Relaxed structures: SrCaHf2O6

In SrCaHf2O6, every Hf atom was replaced by Ti, Zr or Nb. Each began in the structure of SrCaHf2O6, and the atoms and the lattice relaxed within its symmetry.

SrCaHf2O6 (I-42m), unstable to distortion according to a learned potential, relaxed in r2SCAN (VASP):
{"group": "I-42m", "cell": {"a": 5.663, "c": 8.229}, "sites": [["Ca", "2a", 0, 0, 0], ["Hf", "4d", 0, 0.5, 0.25], ["O", "4c", 0, 0.5, 0], ["O", "8i", 0.1866, 0.1866, 0.2386], ["Sr", "2b", 0, 0, 0.5]]}

SrCaTi2O6 (I-42m), held on the lattice of SrCaHf2O6, relaxed in r2SCAN (VASP):
{"group": "I-42m", "cell": {"a": 5.663, "c": 8.229}, "sites": [["Ca", "2a", 0, 0, 0], ["O", "4c", 0, 0.5, 0], ["O", "8i", 0.2154, 0.2154, 0.243], ["Sr", "2b", 0, 0, 0.5], ["Ti", "4d", 0, 0.5, 0.25]]}

SrCaTi2O6 (I-42m), held on the lattice of SrCaHf2O6, relaxed in PBEsol (VASP):
{"group": "I-42m", "cell": {"a": 5.639, "c": 8.21}, "sites": [["Ca", "2a", 0, 0, 0], ["O", "4c", 0, 0.5, 0], ["O", "8i", 0.2131, 0.2131, 0.2424], ["Sr", "2b", 0, 0, 0.5], ["Ti", "4d", 0, 0.5, 0.25]]}
